Relaxed structures: Ni3AgCuIn

Hydrostatic pressure was applied to Ni3AgCuIn. The atoms and the lattice relaxed at each pressure.

Ni3AgCuIn (P-6m2), at 2.5 GPa, relaxed in PBEsol (VASP):
{"group": "P-6m2", "cell": {"a": 4.227, "c": 5.061}, "sites": [["Ag", "1d", "1/3", "2/3", 0.5], ["Cu", "1f", "2/3", "1/3", 0.5], ["In", "1e", "2/3", "1/3", 0], ["Ni", "1c", "1/3", "2/3", 0], ["Ni", "2g", 0, 0, 0.2502]]}

Ni3AgCuIn (P-6m2), at 5 GPa, relaxed in PBEsol (VASP):
{"group": "P-6m2", "cell": {"a": 4.208, "c": 5.035}, "sites": [["Ag", "1d", "1/3", "2/3", 0.5], ["Cu", "1f", "2/3", "1/3", 0.5], ["In", "1e", "2/3", "1/3", 0], ["Ni", "1c", "1/3", "2/3", 0], ["Ni", "2g", 0, 0, 0.2503]]}

Ni3AgCuIn (P-6m2), at 10 GPa, relaxed in PBEsol (VASP):
{"group": "P-6m2", "cell": {"a": 4.172, "c": 4.989}, "sites": [["Ag", "1d", "1/3", "2/3", 0.5], ["Cu", "1f", "2/3", "1/3", 0.5], ["In", "1e", "2/3", "1/3", 0], ["Ni", "1c", "1/3", "2/3", 0], ["Ni", "2g", 0, 0, 0.2505]]}
